Relaxed structures: Ta4NbVN6

In Ta4NbVN6, every Nb atom was replaced by Ti or Zr. Each began in the structure of Ta4NbVN6, and the atoms and the lattice relaxed within its symmetry.

Ta4NbVN6 (P-6), relaxed in LDA (VASP):
{"group": "P-6", "cell": {"a": 5.119, "c": 5.672}, "sites": [["N", "6l", 0.3282, 0.0583, 0.2553], ["Nb", "1e", "2/3", "1/3", 0], ["Ta", "1a", 0, 0, 0], ["Ta", "1f", "2/3", "1/3", 0.5], ["Ta", "2h", "1/3", "2/3", 0.2505], ["V", "1b", 0, 0, 0.5]]}

Ta4NbVN6 (P-6), relaxed in rMS-RPBEl (VASP):
{"group": "P-6", "cell": {"a": 5.175, "c": 5.743}, "sites": [["N", "6l", 0.3294, 0.0572, 0.2545], ["Nb", "1e", "2/3", "1/3", 0], ["Ta", "1a", 0, 0, 0], ["Ta", "1f", "2/3", "1/3", 0.5], ["Ta", "2h", "1/3", "2/3", 0.2496], ["V", "1b", 0, 0, 0.5]]}

Ta4NbVN6 (P-6), relaxed in r2SCAN+SOC (our DFT code):
{"group": "P-6", "cell": {"a": 5.163, "c": 5.737}, "sites": [["N", "6l", 0.329, 0.0567, 0.2549], ["Nb", "1e", "2/3", "1/3", 0], ["Ta", "1a", 0, 0, 0], ["Ta", "1f", "2/3", "1/3", 0.5], ["Ta", "2h", "1/3", "2/3", 0.2498], ["V", "1b", 0, 0, 0.5]]}

Ta4NbVN6 (P-6), relaxed in HSE06 (our DFT code):
{"group": "P-6", "cell": {"a": 5.14, "c": 5.72}, "sites": [["N", "6l", 0.3296, 0.058, 0.2545], ["Nb", "1e", "2/3", "1/3", 0], ["Ta", "1a", 0, 0, 0], ["Ta", "1f", "2/3", "1/3", 0.5], ["Ta", "2h", "1/3", "2/3", 0.2486], ["V", "1b", 0, 0, 0.5]]}

Ta4TiVN6 (P-6), relaxed in PBEsol (our DFT code):
{"group": "P-6", "cell": {"a": 5.112, "c": 5.661}, "sites": [["N", "6l", 0.3303, 0.06, 0.2534], ["Ta", "1a", 0, 0, 0], ["Ta", "1f", "2/3", "1/3", 0.5], ["Ta", "2h", "1/3", "2/3", 0.2489], ["Ti", "1e", "2/3", "1/3", 0], ["V", "1b", 0, 0, 0.5]]}

Ta4TiVN6 (P-6), relaxed in LDA (VASP):
{"group": "P-6", "cell": {"a": 5.091, "c": 5.628}, "sites": [["N", "6l", 0.3301, 0.0605, 0.2534], ["Ta", "1a", 0, 0, 0], ["Ta", "1f", "2/3", "1/3", 0.5], ["Ta", "2h", "1/3", "2/3", 0.2491], ["Ti", "1e", "2/3", "1/3", 0], ["V", "1b", 0, 0, 0.5]]}

Ta4TiVN6 (P-6), relaxed in rMS-RPBEl (VASP):
{"group": "P-6", "cell": {"a": 5.151, "c": 5.706}, "sites": [["N", "6l", 0.3307, 0.0588, 0.2532], ["Ta", "1a", 0, 0, 0], ["Ta", "1f", "2/3", "1/3", 0.5], ["Ta", "2h", "1/3", "2/3", 0.2484], ["Ti", "1e", "2/3", "1/3", 0], ["V", "1b", 0, 0, 0.5]]}

Ta4TiVN6 (P-6), relaxed in r2SCAN+SOC (our DFT code):
{"group": "P-6", "cell": {"a": 5.135, "c": 5.69}, "sites": [["N", "6l", 0.3308, 0.0587, 0.2531], ["Ta", "1a", 0, 0, 0], ["Ta", "1f", "2/3", "1/3", 0.5], ["Ta", "2h", "1/3", "2/3", 0.2484], ["Ti", "1e", "2/3", "1/3", 0], ["V", "1b", 0, 0, 0.5]]}

Ta4TiVN6 (P-6), relaxed in HSE06 (our DFT code):
{"group": "P-6", "cell": {"a": 5.115, "c": 5.673}, "sites": [["N", "6l", 0.331, 0.0595, 0.253], ["Ta", "1a", 0, 0, 0], ["Ta", "1f", "2/3", "1/3", 0.5], ["Ta", "2h", "1/3", "2/3", 0.2479], ["Ti", "1e", "2/3", "1/3", 0], ["V", "1b", 0, 0, 0.5]]}

Ta4ZrVN6 (P-6), relaxed in PBEsol (our DFT code):
{"group": "P-6", "cell": {"a": 5.166, "c": 5.759}, "sites": [["N", "6l", 0.3234, 0.0537, 0.2605], ["Ta", "1a", 0, 0, 0], ["Ta", "1f", "2/3", "1/3", 0.5], ["Ta", "2h", "1/3", "2/3", 0.2506], ["V", "1b", 0, 0, 0.5], ["Zr", "1e", "2/3", "1/3", 0]]}

Ta4ZrVN6 (P-6), relaxed in LDA (VASP):
{"group": "P-6", "cell": {"a": 5.145, "c": 5.728}, "sites": [["N", "6l", 0.323, 0.054, 0.2607], ["Ta", "1a", 0, 0, 0], ["Ta", "1f", "2/3", "1/3", 0.5], ["Ta", "2h", "1/3", "2/3", 0.2508], ["V", "1b", 0, 0, 0.5], ["Zr", "1e", "2/3", "1/3", 0]]}

Ta4ZrVN6 (P-6), relaxed in rMS-RPBEl (VASP):
{"group": "P-6", "cell": {"a": 5.203, "c": 5.802}, "sites": [["N", "6l", 0.3242, 0.0527, 0.26], ["Ta", "1a", 0, 0, 0], ["Ta", "1f", "2/3", "1/3", 0.5], ["Ta", "2h", "1/3", "2/3", 0.2499], ["V", "1b", 0, 0, 0.5], ["Zr", "1e", "2/3", "1/3", 0]]}

Ta4ZrVN6 (P-6), relaxed in r2SCAN+SOC (our DFT code):
{"group": "P-6", "cell": {"a": 5.191, "c": 5.793}, "sites": [["N", "6l", 0.3241, 0.0524, 0.2603], ["Ta", "1a", 0, 0, 0], ["Ta", "1f", "2/3", "1/3", 0.5], ["Ta", "2h", "1/3", "2/3", 0.2498], ["V", "1b", 0, 0, 0.5], ["Zr", "1e", "2/3", "1/3", 0]]}

Ta4ZrVN6 (P-6), relaxed in HSE06 (our DFT code):
{"group": "P-6", "cell": {"a": 5.17, "c": 5.773}, "sites": [["N", "6l", 0.3241, 0.0532, 0.2603], ["Ta", "1a", 0, 0, 0], ["Ta", "1f", "2/3", "1/3", 0.5], ["Ta", "2h", "1/3", "2/3", 0.2494], ["V", "1b", 0, 0, 0.5], ["Zr", "1e", "2/3", "1/3", 0]]}

Ta4ZrVN6 (P-6), held on the lattice of Ta4NbVN6, relaxed in r2SCAN (our DFT code):
{"group": "P-6", "cell": {"a": 5.165, "c": 5.737}, "sites": [["N", "6l", 0.3237, 0.0532, 0.2604], ["Ta", "1a", 0, 0, 0], ["Ta", "1f", "2/3", "1/3", 0.5], ["Ta", "2h", "1/3", "2/3", 0.25], ["V", "1b", 0, 0, 0.5], ["Zr", "1e", "2/3", "1/3", 0]]}

Ta4ZrVN6 (P-6), held on the lattice of Ta4NbVN6, relaxed in PBEsol (our DFT code):
{"group": "P-6", "cell": {"a": 5.14, "c": 5.704}, "sites": [["N", "6l", 0.3231, 0.0543, 0.2605], ["Ta", "1a", 0, 0, 0], ["Ta", "1f", "2/3", "1/3", 0.5], ["Ta", "2h", "1/3", "2/3", 0.2506], ["V", "1b", 0, 0, 0.5], ["Zr", "1e", "2/3", "1/3", 0]]}

Ta4ZrVN6 (P-6), held on the lattice of Ta4NbVN6, relaxed in LDA (VASP):
{"group": "P-6", "cell": {"a": 5.119, "c": 5.672}, "sites": [["N", "6l", 0.3227, 0.0545, 0.2608], ["Ta", "1a", 0, 0, 0], ["Ta", "1f", "2/3", "1/3", 0.5], ["Ta", "2h", "1/3", "2/3", 0.2508], ["V", "1b", 0, 0, 0.5], ["Zr", "1e", "2/3", "1/3", 0]]}

Ta4ZrVN6 (P-6), held on the lattice of Ta4NbVN6, relaxed in rMS-RPBEl (VASP):
{"group": "P-6", "cell": {"a": 5.175, "c": 5.743}, "sites": [["N", "6l", 0.3238, 0.0534, 0.2601], ["Ta", "1a", 0, 0, 0], ["Ta", "1f", "2/3", "1/3", 0.5], ["Ta", "2h", "1/3", "2/3", 0.2501], ["V", "1b", 0, 0, 0.5], ["Zr", "1e", "2/3", "1/3", 0]]}

Ta4ZrVN6 (P-6), held on the lattice of Ta4NbVN6, relaxed in r2SCAN+SOC (our DFT code):
{"group": "P-6", "cell": {"a": 5.163, "c": 5.737}, "sites": [["N", "6l", 0.3237, 0.0531, 0.2604], ["Ta", "1a", 0, 0, 0], ["Ta", "1f", "2/3", "1/3", 0.5], ["Ta", "2h", "1/3", "2/3", 0.25], ["V", "1b", 0, 0, 0.5], ["Zr", "1e", "2/3", "1/3", 0]]}

Ta4ZrVN6 (P-6), held on the lattice of Ta4NbVN6, relaxed in HSE06 (our DFT code):
{"group": "P-6", "cell": {"a": 5.141, "c": 5.72}, "sites": [["N", "6l", 0.3237, 0.0539, 0.2604], ["Ta", "1a", 0, 0, 0], ["Ta", "1f", "2/3", "1/3", 0.5], ["Ta", "2h", "1/3", "2/3", 0.2496], ["V", "1b", 0, 0, 0.5], ["Zr", "1e", "2/3", "1/3", 0]]}
